Relaxed structures: Co4Hf4Si7

Biaxial strain was applied to Co4Hf4Si7 in the (001) plane. Positive strain is tensile. Indices refer to the conventional cell of the ordered crystal (I4/mmm). The atoms and the rest of the lattice relaxed, so that the only stress is the imposed one.

Co4Hf4Si7 (I4/mmm), +1% biaxial strain in the (001) plane, relaxed in PBE (VASP):
{"group": "I4/mmm", "cell": {"a": 12.984, "c": 5.02}, "sites": [["Co", "16k", 0.1478, 0.3522, 0.25], ["Hf", "8h", 0.1376, 0.1376, 0], ["Hf", "8j", 0, 0.1966, 0.5], ["Si", "4e", 0, 0, 0.2506], ["Si", "8h", 0.2103, 0.2103, 0.5], ["Si", "8i", 0, 0.3008, 0], ["Si", "8j", 0, 0.4082, 0.5]]}

Co4Hf4Si7 (I4/mmm), +2% biaxial strain in the (001) plane, relaxed in PBE (VASP):
{"group": "I4/mmm", "cell": {"a": 13.113, "c": 4.998}, "sites": [["Co", "16k", 0.1476, 0.3524, 0.25], ["Hf", "8h", 0.1376, 0.1376, 0], ["Hf", "8j", 0, 0.1969, 0.5], ["Si", "4e", 0, 0, 0.2505], ["Si", "8h", 0.2106, 0.2106, 0.5], ["Si", "8i", 0, 0.3006, 0], ["Si", "8j", 0, 0.4082, 0.5]]}

Co4Hf4Si7 (I4/mmm), +3% biaxial strain in the (001) plane, relaxed in PBE (VASP):
{"group": "I4/mmm", "cell": {"a": 13.241, "c": 4.977}, "sites": [["Co", "16k", 0.1474, 0.3526, 0.25], ["Hf", "8h", 0.1377, 0.1377, 0], ["Hf", "8j", 0, 0.1973, 0.5], ["Si", "4e", 0, 0, 0.2504], ["Si", "8h", 0.2108, 0.2108, 0.5], ["Si", "8i", 0, 0.3004, 0], ["Si", "8j", 0, 0.4082, 0.5]]}

Co4Hf4Si7 (I4/mmm), +3% biaxial strain in the (001) plane, relaxed in r2SCAN (VASP):
{"group": "I4/mmm", "cell": {"a": 13.152, "c": 4.936}, "sites": [["Co", "16k", 0.1475, 0.3525, 0.25], ["Hf", "8h", 0.1378, 0.1378, 0], ["Hf", "8j", 0, 0.1979, 0.5], ["Si", "4e", 0, 0, 0.2506], ["Si", "8h", 0.2114, 0.2114, 0.5], ["Si", "8i", 0, 0.3021, 0], ["Si", "8j", 0, 0.408, 0.5]]}

Co4Hf4Si7 (I4/mmm), +3% biaxial strain in the (001) plane, other dimensions held, relaxed in PBE (VASP):
{"group": "I4/mmm", "cell": {"a": 13.241, "c": 5.043}, "sites": [["Co", "16k", 0.1474, 0.3526, 0.25], ["Hf", "8h", 0.1378, 0.1378, 0], ["Hf", "8j", 0, 0.1973, 0.5], ["Si", "4e", 0, 0, 0.2506], ["Si", "8h", 0.2106, 0.2106, 0.5], ["Si", "8i", 0, 0.3, 0], ["Si", "8j", 0, 0.4082, 0.5]]}
